Relaxed structures from a DFT study of ZnO (P63mc) with Ge on 6.25% of the Zn sites (2.6×10²¹ cm⁻³); periodic array of neutral dopants, at the undoped r2SCAN lattice

They can include metastable forms, forms that only their symmetry keeps from distorting, and reference structures, such as a clean host or a free molecule. Many lattices were held, and may come from another functional.

A doped cell (GeZn15O16), relaxed in r2SCAN on the undoped crystal's lattice:
{"group": "P3m1", "cell": {"a": 6.471, "c": 10.423}, "sites": [["Ge", "1c", "2/3", "1/3", 0.0109], ["O", "1b", "1/3", "2/3", 0.4367], ["O", "1b", "1/3", "2/3", 0.9438], ["O", "1c", "2/3", "1/3", 0.261], ["O", "1c", "2/3", "1/3", 0.6787], ["O", "3d", 0.1648, 0.3297, 0.1868], ["O", "3d", 0.1687, 0.3375, 0.6939], ["O", "3d", 0.3193, 0.1597, 0.4491], ["O", "3d", 0.3457, 0.1729, 0.9319], ["Zn", "1b", "1/3", "2/3", 0.2472], ["Zn", "1b", "1/3", "2/3", 0.7541], ["Zn", "1c", "2/3", "1/3", 0.4802], ["Zn", "3d", 0.1656, 0.3312, 0.9983], ["Zn", "3d", 0.1693, 0.3386, 0.5037], ["Zn", "3d", 0.3247, 0.1624, 0.2584], ["Zn", "3d", 0.3383, 0.1692, 0.7381]]}
